Ti4CO3 (Pm-3m)

This crystal was derived from TiC (Fm-3m) by replacing 75% of the C by O in an ordered pattern.

Method
We optimised the atoms and lattice with plane-wave r2SCAN in VASP, keeping the symmetry. For comparison we relaxed it with PBEsol (VASP).

Computing times, on virtual CPUs of a shared Intel Xeon server
Method | k-points | One run
r2SCAN (VASP) | 8×8×8 | not given
PBEsol (VASP) | 8×8×8 | not given
G0W0@PBEsol (VASP) | 6×6×6 | not given
RPA@r2SCAN (VASP) | n/a | not given
PBEsol+DMFT (w2dynamics) | 16×16×16 | 10 min on 8 CPUs
One run is the wall time to compute the 8-atom cell from scratch, at fixed geometry with those k-points, plus any analysis of its bands, orbitals and charges, which differs between methods. G0W0@PBEsol (VASP) takes its exchange and screening from every second k-point along each axis. The RPA's time for a cell covers about twenty starts of its program, on the primitive cell and several k-meshes, which count as one run. DMFT's k-points and times are for primitive cells, which can have fewer atoms, and one run covers its bands and all the iterations of its loop.

A machine-learned potential finds that this structure, once disturbed, distorts and gains at least 19 meV per atom. r2SCAN: This metal's shear constants change too much with the k-mesh or smearing to give. The formation energy's elemental references include diamond-cubic C. The density of states is a broadened average over interpolated bands, and can be 20% or more from the value at the Fermi level itself.

Structure
The crystal is cubic (Pm-3m). Its primitive cell in JSON:
{"lattice_angstrom": [[0.0, -4.281, 0.0], [-4.281, 0.0, 0.0], [0.0, 0.0, -4.281]], "species": ["C", "O", "O", "O", "Ti", "Ti", "Ti", "Ti"], "fractional": [[0.5, 0.5, 0.5], [0.5, 0.0, 0.0], [0.0, 0.5, 0.0], [0.0, 0.0, 0.5], [0.0, 0.0, 0.0], [0.0, 0.5, 0.5], [0.5, 0.0, 0.5], [0.5, 0.5, 0.0]]}

Properties
Property | Method and value
Formation energy (eV/atom) | r2SCAN gives −2.238, PBEsol gives −2.172
Volume per atom (Å³) | r2SCAN gives 9.81, PBEsol gives 9.55
Bulk modulus (GPa) | r2SCAN gives 248, PBEsol gives 255
Density of states within 0.4 eV of E_F (states/eV per atom) | r2SCAN gives 0.57, PBEsol gives 0.55

It has no band gap in r2SCAN, and the states at the Fermi level are mainly Ti d. The hybrid HSE06 in the program VASP has no result, as it failed a test of convergence. Dynamical mean-field theory (PBEsol+DMFT in w2dynamics; U = 4.6 eV and J = 0.57 eV on Ti d; a static U of 8 eV on O p) describes the paramagnet at 600 K. Such results depend on U and J, and some true Mott insulators stay metals. The paramagnet is a Fermi liquid. It has a mass enhancement of 1.4 and no large unscreened d moment.

Stability
At 0 K, PBEsol finds it unstable, with imaginary vibration at the zone centre (down to 227i cm⁻¹). The RPA's numerical error is about 5 meV per atom in a crystal with a clear gap and 15 in one without, or at times three times that, so it doesn't resolve smaller differences. In RPA@r2SCAN (VASP), at the r2SCAN geometry, this crystal's formation energy from the elements is −2.160 eV/atom.